Crystal record: Zr3TiN4O2 (Cm)

Zr3TiN4O2 was derived from Hf2N2O (C2/m) by replacing Hf by Ti, then replacing 75% of the Ti by Zr in an ordered pattern.

Method
HSE06: hybrid DFT (our DFT code), gave the structure
r2SCAN: meta-GGA DFT (our DFT code), relaxed for itself
MACE-MPA-0: machine-learned potential, relaxed for itself

Computing times, on virtual CPUs of a shared Intel Xeon server
Method | k-points | One run
HSE06 (our DFT code) | 4×4×3 | 2.8 min on 1 CPU
r2SCAN (our DFT code) | 7×7×5 | 2.1 min on 1 CPU
MS-B86bl (VASP) | 7×7×5 | not given
r2SCAN+rVV10 (our DFT code) | 7×7×5 | 2 min on 1 CPU
r2SCANh (our DFT code) | 4×4×3 | 3.8 min on 1 CPU
MACE-MPA-0 | n/a | under 1 s on 1 CPU
One run is the wall time to compute the 10-atom cell from scratch, at fixed geometry with those k-points, plus any analysis of its bands, orbitals and charges, which differs between methods. Semilocal runs correct the energies, forces and stresses of HSE06 (our DFT code) and r2SCANh (our DFT code) for a coarse k-mesh, and a single run's time leaves them out.

The HSE06 k-mesh is coarse, which can put its gap about 0.05 eV off.

Structure
data_Zr3TiN4O2
_symmetry_space_group_name_H-M 'Cm'
_symmetry_Int_Tables_number 8
_cell_length_a 10.146
_cell_length_b 4.217
_cell_length_c 6.716
_cell_angle_alpha 90
_cell_angle_beta 115.18
_cell_angle_gamma 90
loop_
_atom_site_label
_atom_site_fract_x
_atom_site_fract_y
_atom_site_fract_z
N1 0.1599 0 0.0582
N2 0.8404 0 0.9536
N3 0.4825 0 0.7876
N4 0.539 0 0.224
O1 0.1405 0 0.6176
O2 0.8574 0 0.376
Zr1 0.0292 0 0.2783
Zr2 0.9692 0 0.7094
Zr3 0.3214 0 0.9184
Ti1 0.6606 0 0.0769

Ti has 5 N at 1.88 to 2.30 and 1 O at 2.15 Å.

Stability
At 0 K, HSE06 finds no imaginary vibration at the zone centre.

Properties
Property | HSE06 | r2SCAN | MACE-MPA-0
Band gap (eV) | 2.36 | 1.63 | n/a
Formation energy (eV/atom) | −2.161 | −2.275 | −2.047
Volume per atom (Å³) | 13.00 | 13.12 | 13.45
Bulk modulus (GPa) | n/a | n/a | 158
Shear modulus (GPa) | n/a | n/a | 72
Debye temperature from elasticity (K) | n/a | n/a | 529

In HSE06 the gap is indirect.